Relaxed structures: Zn2STe

In Zn2STe, one S atom in 8 (site 1 of 2) was replaced by P, As or Sb. All runs used one cell of 32 atoms, in which the atoms and the lattice relaxed.

P substituting for S (site 1 of 2) in Zn2STe (R3m), 1 in 8, relaxed in r2SCAN:
{"group": "R3m", "cell": {"a": 8.085, "c": 40.374}, "sites": [["P", "3a", 0, 0, 0.6503], ["S", "3a", 0, 0, 0.0582], ["S", "9b", 0.0027, 0.5013, 0.0589], ["S", "9b", 0.1672, 0.3344, 0.984], ["Te", "3a", 0, 0, 0.4745], ["Te", "3a", 0, 0, 0.8991], ["Te", "9b", 0.0004, 0.5002, 0.8983], ["Te", "9b", 0.0006, 0.5003, 0.4737], ["Zn", "3a", 0, 0, 0.4081], ["Zn", "3a", 0, 0, 0.5943], ["Zn", "3a", 0, 0, 0.8343], ["Zn", "3a", 0, 0, 0.9995], ["Zn", "9b", 0.0018, 0.5009, 0.4071], ["Zn", "9b", 0.0022, 0.5011, 0.834], ["Zn", "9b", 0.1674, 0.3347, 0.9273], ["Zn", "9b", 0.1735, 0.3469, 0.3331]]}

P substituting for S (site 1 of 2) in Zn2STe (R3m), 1 in 8, relaxed in PBEsol:
{"group": "R3m", "cell": {"a": 8.019, "c": 40.126}, "sites": [["P", "3a", 0, 0, 0.6504], ["S", "3a", 0, 0, 0.0582], ["S", "9b", 0.0029, 0.5014, 0.0588], ["S", "9b", 0.1674, 0.3347, 0.9842], ["Te", "3a", 0, 0, 0.4745], ["Te", "3a", 0, 0, 0.8991], ["Te", "9b", 0.0002, 0.5001, 0.8983], ["Te", "9b", 0.0009, 0.5004, 0.4734], ["Zn", "3a", 0, 0, 0.4082], ["Zn", "3a", 0, 0, 0.5943], ["Zn", "3a", 0, 0, 0.8344], ["Zn", "3a", 0, 0, 0.9995], ["Zn", "9b", 0.0018, 0.5009, 0.407], ["Zn", "9b", 0.0026, 0.5013, 0.8341], ["Zn", "9b", 0.1675, 0.3349, 0.9274], ["Zn", "9b", 0.1728, 0.3456, 0.333]]}

As substituting for S (site 1 of 2) in Zn2STe (R3m), 1 in 8, relaxed in r2SCAN:
{"group": "R3m", "cell": {"a": 8.109, "c": 40.425}, "sites": [["As", "3a", 0, 0, 0.6503], ["S", "3a", 0, 0, 0.0582], ["S", "9b", 0.0041, 0.5021, 0.0593], ["S", "9b", 0.1671, 0.3341, 0.9839], ["Te", "3a", 0, 0, 0.4751], ["Te", "3a", 0, 0, 0.8991], ["Te", "9b", 0.0011, 0.5006, 0.4736], ["Te", "9b", 0.0024, 0.5012, 0.898], ["Zn", "3a", 0, 0, 0.409], ["Zn", "3a", 0, 0, 0.5925], ["Zn", "3a", 0, 0, 0.8342], ["Zn", "3a", 0, 0, 0.9997], ["Zn", "9b", 0.002, 0.501, 0.4071], ["Zn", "9b", 0.0036, 0.5018, 0.8337], ["Zn", "9b", 0.1673, 0.3347, 0.9271], ["Zn", "9b", 0.1689, 0.3378, 0.3336]]}

As substituting for S (site 1 of 2) in Zn2STe (R3m), 1 in 8, relaxed in PBEsol:
{"group": "R3m", "cell": {"a": 8.045, "c": 40.175}, "sites": [["As", "3a", 0, 0, 0.6504], ["S", "3a", 0, 0, 0.0582], ["S", "9b", 0.0043, 0.5021, 0.0592], ["S", "9b", 0.1671, 0.3342, 0.984], ["Te", "3a", 0, 0, 0.4751], ["Te", "3a", 0, 0, 0.8991], ["Te", "9b", 0.0014, 0.5007, 0.4734], ["Te", "9b", 0.0026, 0.5013, 0.8979], ["Zn", "3a", 0, 0, 0.4092], ["Zn", "3a", 0, 0, 0.5924], ["Zn", "3a", 0, 0, 0.8344], ["Zn", "3a", 0, 0, 0.9997], ["Zn", "9b", 0.0021, 0.501, 0.407], ["Zn", "9b", 0.0042, 0.5021, 0.8338], ["Zn", "9b", 0.1674, 0.3348, 0.9272], ["Zn", "9b", 0.1682, 0.3364, 0.3336]]}

Sb substituting for S (site 1 of 2) in Zn2STe (R3m), 1 in 8, spin-polarized, relaxed in r2SCAN:
{"group": "R3m", "cell": {"a": 8.165, "c": 40.541}, "sites": [["S", "3a", 0, 0, 0.9417], ["S", "9b", 0.0008, 0.5004, 0.3496], ["S", "9b", 0.1701, 0.3402, 0.2732], ["Sb", "3a", 0, 0, 0.3508], ["Te", "3a", 0, 0, 0.1005], ["Te", "3a", 0, 0, 0.5236], ["Te", "9b", 0.1678, 0.3357, 0.8598], ["Te", "9b", 0.1702, 0.3404, 0.436], ["Zn", "3a", 0, 0, 0.1658], ["Zn", "3a", 0, 0, 0.4125], ["Zn", "3a", 0, 0, 0.5889], ["Zn", "3a", 0, 0, 0.9997], ["Zn", "9b", 0.0015, 0.5008, 0.4067], ["Zn", "9b", 0.1677, 0.3353, 0.9258], ["Zn", "9b", 0.1698, 0.3396, 0.5003], ["Zn", "9b", 0.1732, 0.3464, 0.3316]]}

Sb substituting for S (site 1 of 2) in Zn2STe (R3m), 1 in 8, spin-polarized, relaxed in PBEsol:
{"group": "R3m", "cell": {"a": 8.098, "c": 40.275}, "sites": [["S", "3a", 0, 0, 0.9416], ["S", "9b", 0.0005, 0.5002, 0.3495], ["S", "9b", 0.1702, 0.3403, 0.2732], ["Sb", "3a", 0, 0, 0.3508], ["Te", "3a", 0, 0, 0.1005], ["Te", "3a", 0, 0, 0.5235], ["Te", "9b", 0.1681, 0.3361, 0.8601], ["Te", "9b", 0.1706, 0.3412, 0.4361], ["Zn", "3a", 0, 0, 0.1656], ["Zn", "3a", 0, 0, 0.4126], ["Zn", "3a", 0, 0, 0.5888], ["Zn", "3a", 0, 0, 0.9998], ["Zn", "9b", 0.0014, 0.5007, 0.4065], ["Zn", "9b", 0.1677, 0.3355, 0.9261], ["Zn", "9b", 0.1703, 0.3406, 0.5002], ["Zn", "9b", 0.1734, 0.3467, 0.3317]]}
